Crystal record: CsDyO2 (R-3m)

This crystal was derived from RbDyO2 (R-3m) by replacing Rb by Cs.

How was it computed?
We optimised the atoms and lattice with plane-wave PBEsol in VASP, keeping the symmetry. For comparison we relaxed it with the machine-learned potential SevenNet-0 and r2SCAN (VASP).

Computing times, on virtual CPUs of a shared Intel Xeon server
Method | k-points | One run
PBEsol (VASP) | 13×13×13 | 3.6 min on 16 CPUs
r2SCAN (VASP) | 13×13×13 | 14 min on 16 CPUs
OFR2 (VASP) | 13×13×13 | 18 min on 4 CPUs
HSE06 (VASP) | 7×7×7 | 72 min on 16 CPUs
SevenNet-0 | n/a | under 1 s on 1 CPU
One run is the wall time to compute the 4-atom cell from scratch, at fixed geometry with those k-points, plus any analysis of its bands, orbitals and charges, which differs between methods.

PBEsol: Without U the 4f levels lie too near the Fermi level. r2SCAN: Without U the 4f levels lie too near the Fermi level. The spins were started parallel, and another order may lie lower. The k-mesh alone can make changes of about 3% in the density of states, so its trend here is hardly resolved. A review of the runs doubts the density of states from PBEsol (VASP), r2SCAN (VASP) and OFR2 (VASP), as the average over energy may be far from the value at the Fermi level itself, and can even change the other way.

Where are the atoms?
data_CsDyO2
_symmetry_space_group_name_H-M 'R-3m'
_symmetry_Int_Tables_number 166
_cell_length_a 3.51
_cell_length_b 3.51
_cell_length_c 20.3
_cell_angle_alpha 90
_cell_angle_beta 90
_cell_angle_gamma 120
loop_
_atom_site_label
_atom_site_fract_x
_atom_site_fract_y
_atom_site_fract_z
O1 0 0 0.2219
Cs1 0 0 0
Dy1 0 0 0.5

What is known of its stability?
At 0 K, SevenNet-0 finds no imaginary vibration in a supercell of 16 atoms.

What does the calculation predict?
Property | Method and value
Formation energy (eV/atom) | PBEsol gives −2.665, SevenNet-0 gives −2.664, r2SCAN gives −2.806
Spin moment per atom (μB) | PBEsol gives 1.25, r2SCAN gives 1.25
Volume per atom (Å³) | PBEsol gives 18.05, SevenNet-0 gives 18.85, r2SCAN gives 18.60
Bulk modulus (GPa) | SevenNet-0 gives 78

It has no band gap in PBEsol, and the states at the Fermi level are mainly Dy f. All-electron LDA in the program FLEUR has no result, as it didn't converge within the allowed steps.